Relaxed structures: Mg2Zn2S3Te

Hydrostatic pressure was applied to Mg2Zn2S3Te. The atoms and the lattice relaxed at each pressure.

Mg2Zn2S3Te (P3m1), relaxed in HSE06 (our DFT code):
{"group": "P3m1", "cell": {"a": 4.042, "c": 13.345}, "sites": [["Mg", "1c", "2/3", "1/3", 0.2735], ["Mg", "1c", "2/3", "1/3", 0.7425], ["S", "1b", "1/3", "2/3", 0.6853], ["S", "1c", "2/3", "1/3", 0.4572], ["S", "1c", "2/3", "1/3", 0.9265], ["Te", "1b", "1/3", "2/3", 0.1768], ["Zn", "1b", "1/3", "2/3", 0.5097], ["Zn", "1b", "1/3", "2/3", 0.9784]]}

Mg2Zn2S3Te (P3m1), relaxed in LDA (VASP):
{"group": "P3m1", "cell": {"a": 3.957, "c": 13.188}, "sites": [["Mg", "1c", "2/3", "1/3", 0.2747], ["Mg", "1c", "2/3", "1/3", 0.7433], ["S", "1b", "1/3", "2/3", 0.684], ["S", "1c", "2/3", "1/3", 0.4586], ["S", "1c", "2/3", "1/3", 0.9276], ["Te", "1b", "1/3", "2/3", 0.1741], ["Zn", "1b", "1/3", "2/3", 0.5098], ["Zn", "1b", "1/3", "2/3", 0.9779]]}

Mg2Zn2S3Te (P3m1), relaxed in SCAN (VASP):
{"group": "P3m1", "cell": {"a": 4.009, "c": 13.291}, "sites": [["Mg", "1c", "2/3", "1/3", 0.2739], ["Mg", "1c", "2/3", "1/3", 0.7428], ["S", "1b", "1/3", "2/3", 0.6839], ["S", "1c", "2/3", "1/3", 0.457], ["S", "1c", "2/3", "1/3", 0.9271], ["Te", "1b", "1/3", "2/3", 0.1762], ["Zn", "1b", "1/3", "2/3", 0.5089], ["Zn", "1b", "1/3", "2/3", 0.9802]]}

Mg2Zn2S3Te (P3m1), relaxed in SCAN+rVV10 (VASP):
{"group": "P3m1", "cell": {"a": 3.999, "c": 13.27}, "sites": [["Mg", "1c", "2/3", "1/3", 0.274], ["Mg", "1c", "2/3", "1/3", 0.7429], ["S", "1b", "1/3", "2/3", 0.6849], ["S", "1c", "2/3", "1/3", 0.4577], ["S", "1c", "2/3", "1/3", 0.9267], ["Te", "1b", "1/3", "2/3", 0.1752], ["Zn", "1b", "1/3", "2/3", 0.5104], ["Zn", "1b", "1/3", "2/3", 0.9784]]}

Mg2Zn2S3Te (P3m1), relaxed in r2SCAN0 (our DFT code):
{"group": "P3m1", "cell": {"a": 4.022, "c": 13.292}, "sites": [["Mg", "1c", "2/3", "1/3", 0.2735], ["Mg", "1c", "2/3", "1/3", 0.7427], ["S", "1b", "1/3", "2/3", 0.685], ["S", "1c", "2/3", "1/3", 0.4573], ["S", "1c", "2/3", "1/3", 0.9268], ["Te", "1b", "1/3", "2/3", 0.1765], ["Zn", "1b", "1/3", "2/3", 0.5097], ["Zn", "1b", "1/3", "2/3", 0.9786]]}

Mg2Zn2S3Te (P3m1), at 2 GPa, relaxed in HSE06 (our DFT code):
{"group": "P3m1", "cell": {"a": 3.994, "c": 13.22}, "sites": [["Mg", "1c", "2/3", "1/3", 0.2741], ["Mg", "1c", "2/3", "1/3", 0.7427], ["S", "1b", "1/3", "2/3", 0.6855], ["S", "1c", "2/3", "1/3", 0.4575], ["S", "1c", "2/3", "1/3", 0.9266], ["Te", "1b", "1/3", "2/3", 0.1762], ["Zn", "1b", "1/3", "2/3", 0.5095], ["Zn", "1b", "1/3", "2/3", 0.9781]]}

Mg2Zn2S3Te (P3m1), at 2 GPa, relaxed in PBEsol (our DFT code):
{"group": "P3m1", "cell": {"a": 3.953, "c": 13.169}, "sites": [["Mg", "1c", "2/3", "1/3", 0.2748], ["Mg", "1c", "2/3", "1/3", 0.7433], ["S", "1b", "1/3", "2/3", 0.6842], ["S", "1c", "2/3", "1/3", 0.4587], ["S", "1c", "2/3", "1/3", 0.9277], ["Te", "1b", "1/3", "2/3", 0.1741], ["Zn", "1b", "1/3", "2/3", 0.5095], ["Zn", "1b", "1/3", "2/3", 0.9778]]}

Mg2Zn2S3Te (P3m1), at 2 GPa, relaxed in r2SCAN (our DFT code):
{"group": "P3m1", "cell": {"a": 3.981, "c": 13.204}, "sites": [["Mg", "1c", "2/3", "1/3", 0.2742], ["Mg", "1c", "2/3", "1/3", 0.7429], ["S", "1b", "1/3", "2/3", 0.6848], ["S", "1c", "2/3", "1/3", 0.4578], ["S", "1c", "2/3", "1/3", 0.927], ["Te", "1b", "1/3", "2/3", 0.1755], ["Zn", "1b", "1/3", "2/3", 0.5097], ["Zn", "1b", "1/3", "2/3", 0.9782]]}

Mg2Zn2S3Te (P3m1), at 2 GPa, relaxed in LDA (VASP):
{"group": "P3m1", "cell": {"a": 3.914, "c": 13.076}, "sites": [["Mg", "1c", "2/3", "1/3", 0.2751], ["Mg", "1c", "2/3", "1/3", 0.7436], ["S", "1b", "1/3", "2/3", 0.684], ["S", "1c", "2/3", "1/3", 0.4588], ["S", "1c", "2/3", "1/3", 0.9277], ["Te", "1b", "1/3", "2/3", 0.1736], ["Zn", "1b", "1/3", "2/3", 0.5095], ["Zn", "1b", "1/3", "2/3", 0.9777]]}

Mg2Zn2S3Te (P3m1), at 2 GPa, relaxed in SCAN (VASP):
{"group": "P3m1", "cell": {"a": 3.962, "c": 13.186}, "sites": [["Mg", "1c", "2/3", "1/3", 0.2744], ["Mg", "1c", "2/3", "1/3", 0.7431], ["S", "1b", "1/3", "2/3", 0.6846], ["S", "1c", "2/3", "1/3", 0.4576], ["S", "1c", "2/3", "1/3", 0.9268], ["Te", "1b", "1/3", "2/3", 0.1751], ["Zn", "1b", "1/3", "2/3", 0.5098], ["Zn", "1b", "1/3", "2/3", 0.9787]]}

Mg2Zn2S3Te (P3m1), at 2 GPa, relaxed in SCAN+rVV10 (VASP):
{"group": "P3m1", "cell": {"a": 3.953, "c": 13.166}, "sites": [["Mg", "1c", "2/3", "1/3", 0.2745], ["Mg", "1c", "2/3", "1/3", 0.7432], ["S", "1b", "1/3", "2/3", 0.6846], ["S", "1c", "2/3", "1/3", 0.4576], ["S", "1c", "2/3", "1/3", 0.9269], ["Te", "1b", "1/3", "2/3", 0.1749], ["Zn", "1b", "1/3", "2/3", 0.5096], ["Zn", "1b", "1/3", "2/3", 0.9786]]}

Mg2Zn2S3Te (P3m1), at 2 GPa, relaxed in r2SCAN0 (our DFT code):
{"group": "P3m1", "cell": {"a": 3.977, "c": 13.175}, "sites": [["Mg", "1c", "2/3", "1/3", 0.274], ["Mg", "1c", "2/3", "1/3", 0.7429], ["S", "1b", "1/3", "2/3", 0.6852], ["S", "1c", "2/3", "1/3", 0.4575], ["S", "1c", "2/3", "1/3", 0.9268], ["Te", "1b", "1/3", "2/3", 0.1759], ["Zn", "1b", "1/3", "2/3", 0.5095], ["Zn", "1b", "1/3", "2/3", 0.9782]]}

Mg2Zn2S3Te (P3m1), at 4 GPa, relaxed in HSE06 (our DFT code):
{"group": "P3m1", "cell": {"a": 3.953, "c": 13.11}, "sites": [["Mg", "1c", "2/3", "1/3", 0.2745], ["Mg", "1c", "2/3", "1/3", 0.7429], ["S", "1b", "1/3", "2/3", 0.6855], ["S", "1c", "2/3", "1/3", 0.4577], ["S", "1c", "2/3", "1/3", 0.9266], ["Te", "1b", "1/3", "2/3", 0.1756], ["Zn", "1b", "1/3", "2/3", 0.5093], ["Zn", "1b", "1/3", "2/3", 0.9777]]}

Mg2Zn2S3Te (P3m1), at 4 GPa, relaxed in PBEsol (our DFT code):
{"group": "P3m1", "cell": {"a": 3.912, "c": 13.065}, "sites": [["Mg", "1c", "2/3", "1/3", 0.2753], ["Mg", "1c", "2/3", "1/3", 0.7436], ["S", "1b", "1/3", "2/3", 0.6842], ["S", "1c", "2/3", "1/3", 0.4589], ["S", "1c", "2/3", "1/3", 0.9277], ["Te", "1b", "1/3", "2/3", 0.1736], ["Zn", "1b", "1/3", "2/3", 0.5093], ["Zn", "1b", "1/3", "2/3", 0.9774]]}

Mg2Zn2S3Te (P3m1), at 4 GPa, relaxed in r2SCAN (our DFT code):
{"group": "P3m1", "cell": {"a": 3.94, "c": 13.099}, "sites": [["Mg", "1c", "2/3", "1/3", 0.2747], ["Mg", "1c", "2/3", "1/3", 0.7431], ["S", "1b", "1/3", "2/3", 0.6849], ["S", "1c", "2/3", "1/3", 0.458], ["S", "1c", "2/3", "1/3", 0.927], ["Te", "1b", "1/3", "2/3", 0.1749], ["Zn", "1b", "1/3", "2/3", 0.5095], ["Zn", "1b", "1/3", "2/3", 0.9779]]}

Mg2Zn2S3Te (P3m1), at 4 GPa, relaxed in LDA (VASP):
{"group": "P3m1", "cell": {"a": 3.877, "c": 12.979}, "sites": [["Mg", "1c", "2/3", "1/3", 0.2755], ["Mg", "1c", "2/3", "1/3", 0.7439], ["S", "1b", "1/3", "2/3", 0.684], ["S", "1c", "2/3", "1/3", 0.4589], ["S", "1c", "2/3", "1/3", 0.9278], ["Te", "1b", "1/3", "2/3", 0.1732], ["Zn", "1b", "1/3", "2/3", 0.5093], ["Zn", "1b", "1/3", "2/3", 0.9774]]}

Mg2Zn2S3Te (P3m1), at 4 GPa, relaxed in r2SCAN0 (our DFT code):
{"group": "P3m1", "cell": {"a": 3.938, "c": 13.072}, "sites": [["Mg", "1c", "2/3", "1/3", 0.2744], ["Mg", "1c", "2/3", "1/3", 0.743], ["S", "1b", "1/3", "2/3", 0.6852], ["S", "1c", "2/3", "1/3", 0.4577], ["S", "1c", "2/3", "1/3", 0.9268], ["Te", "1b", "1/3", "2/3", 0.1755], ["Zn", "1b", "1/3", "2/3", 0.5094], ["Zn", "1b", "1/3", "2/3", 0.9779]]}

Mg2Zn2S3Te (P3m1), at 6 GPa, relaxed in HSE06 (our DFT code):
{"group": "P3m1", "cell": {"a": 3.916, "c": 13.013}, "sites": [["Mg", "1c", "2/3", "1/3", 0.275], ["Mg", "1c", "2/3", "1/3", 0.7431], ["S", "1b", "1/3", "2/3", 0.6856], ["S", "1c", "2/3", "1/3", 0.4579], ["S", "1c", "2/3", "1/3", 0.9267], ["Te", "1b", "1/3", "2/3", 0.1752], ["Zn", "1b", "1/3", "2/3", 0.5092], ["Zn", "1b", "1/3", "2/3", 0.9774]]}

Mg2Zn2S3Te (P3m1), at 6 GPa, relaxed in PBEsol (our DFT code):
{"group": "P3m1", "cell": {"a": 3.875, "c": 12.971}, "sites": [["Mg", "1c", "2/3", "1/3", 0.2757], ["Mg", "1c", "2/3", "1/3", 0.7439], ["S", "1b", "1/3", "2/3", 0.6842], ["S", "1c", "2/3", "1/3", 0.459], ["S", "1c", "2/3", "1/3", 0.9278], ["Te", "1b", "1/3", "2/3", 0.1731], ["Zn", "1b", "1/3", "2/3", 0.5091], ["Zn", "1b", "1/3", "2/3", 0.9771]]}

Mg2Zn2S3Te (P3m1), at 6 GPa, relaxed in r2SCAN (our DFT code):
{"group": "P3m1", "cell": {"a": 3.904, "c": 13.007}, "sites": [["Mg", "1c", "2/3", "1/3", 0.2751], ["Mg", "1c", "2/3", "1/3", 0.7433], ["S", "1b", "1/3", "2/3", 0.6849], ["S", "1c", "2/3", "1/3", 0.4582], ["S", "1c", "2/3", "1/3", 0.927], ["Te", "1b", "1/3", "2/3", 0.1745], ["Zn", "1b", "1/3", "2/3", 0.5093], ["Zn", "1b", "1/3", "2/3", 0.9776]]}

Mg2Zn2S3Te (P3m1), at 6 GPa, relaxed in LDA (VASP):
{"group": "P3m1", "cell": {"a": 3.843, "c": 12.893}, "sites": [["Mg", "1c", "2/3", "1/3", 0.2759], ["Mg", "1c", "2/3", "1/3", 0.7442], ["S", "1b", "1/3", "2/3", 0.684], ["S", "1c", "2/3", "1/3", 0.459], ["S", "1c", "2/3", "1/3", 0.9278], ["Te", "1b", "1/3", "2/3", 0.1728], ["Zn", "1b", "1/3", "2/3", 0.5091], ["Zn", "1b", "1/3", "2/3", 0.9772]]}

Mg2Zn2S3Te (P3m1), at 6 GPa, relaxed in SCAN (VASP):
{"group": "P3m1", "cell": {"a": 3.893, "c": 12.978}, "sites": [["Mg", "1c", "2/3", "1/3", 0.2752], ["Mg", "1c", "2/3", "1/3", 0.7434], ["S", "1b", "1/3", "2/3", 0.685], ["S", "1c", "2/3", "1/3", 0.458], ["S", "1c", "2/3", "1/3", 0.927], ["Te", "1b", "1/3", "2/3", 0.1742], ["Zn", "1b", "1/3", "2/3", 0.5095], ["Zn", "1b", "1/3", "2/3", 0.9777]]}

Mg2Zn2S3Te (P3m1), at 6 GPa, relaxed in SCAN+rVV10 (VASP):
{"group": "P3m1", "cell": {"a": 3.884, "c": 12.971}, "sites": [["Mg", "1c", "2/3", "1/3", 0.2753], ["Mg", "1c", "2/3", "1/3", 0.7435], ["S", "1b", "1/3", "2/3", 0.6848], ["S", "1c", "2/3", "1/3", 0.458], ["S", "1c", "2/3", "1/3", 0.927], ["Te", "1b", "1/3", "2/3", 0.174], ["Zn", "1b", "1/3", "2/3", 0.5094], ["Zn", "1b", "1/3", "2/3", 0.9779]]}

Mg2Zn2S3Te (P3m1), at 6 GPa, relaxed in r2SCAN0 (our DFT code):
{"group": "P3m1", "cell": {"a": 3.903, "c": 12.98}, "sites": [["Mg", "1c", "2/3", "1/3", 0.2748], ["Mg", "1c", "2/3", "1/3", 0.7432], ["S", "1b", "1/3", "2/3", 0.6853], ["S", "1c", "2/3", "1/3", 0.4579], ["S", "1c", "2/3", "1/3", 0.9269], ["Te", "1b", "1/3", "2/3", 0.175], ["Zn", "1b", "1/3", "2/3", 0.5092], ["Zn", "1b", "1/3", "2/3", 0.9776]]}
